Relaxed structures: Ti4In2CN

One point defect at a time was put into Ti4In2CN: Ti vacancy (next to 3 C); In vacancy. The perfect cell has 32 atoms. Its lattice was held, and the atoms relaxed.

A neutral Ti vacancy (next to 3 C) in Ti4In2CN (P-3m1), 32-atom cell, relaxed in PBEsol (VASP):
{"group": "P3m1", "cell": {"a": 6.187, "c": 13.879}, "sites": [["C", "1a", 0, 0, 0.5026], ["C", "3d", 0.5063, 0.0127, 0.4967], ["In", "1b", "1/3", "2/3", 0.2493], ["In", "1c", "2/3", "1/3", 0.752], ["In", "3d", 0.1684, 0.3368, 0.7496], ["In", "3d", 0.3308, 0.1654, 0.2483], ["N", "1a", 0, 0, 0.0009], ["N", "3d", 0.0001, 0.5001, 0.0005], ["Ti", "1b", "1/3", "2/3", 0.9239], ["Ti", "1c", "2/3", "1/3", 0.0774], ["Ti", "1c", "2/3", "1/3", 0.4155], ["Ti", "3d", 0.1667, 0.3334, 0.0772], ["Ti", "3d", 0.1714, 0.3428, 0.4243], ["Ti", "3d", 0.333, 0.1665, 0.924], ["Ti", "3d", 0.339, 0.1695, 0.5788]]}

A neutral In vacancy in Ti4In2CN (P-3m1), 32-atom cell, relaxed in PBEsol (VASP):
{"group": "P3m1", "cell": {"a": 6.187, "c": 13.879}, "sites": [["C", "1b", "1/3", "2/3", 0.5007], ["C", "3d", 0.3328, 0.1664, 0.5016], ["In", "1c", "2/3", "1/3", 0.2477], ["In", "3d", 0.1666, 0.3333, 0.248], ["In", "3d", 0.5008, 0.0015, 0.7524], ["N", "1b", "1/3", "2/3", 0.9972], ["N", "3d", 0.334, 0.167, 0.9989], ["Ti", "1a", 0, 0, 0.0756], ["Ti", "1a", 0, 0, 0.4215], ["Ti", "1c", "2/3", "1/3", 0.5809], ["Ti", "1c", "2/3", "1/3", 0.9219], ["Ti", "3d", 0.166, 0.3321, 0.9225], ["Ti", "3d", 0.1686, 0.3372, 0.5805], ["Ti", "3d", 0.5003, 0.0005, 0.0757], ["Ti", "3d", 0.5005, 0.0011, 0.4211]]}
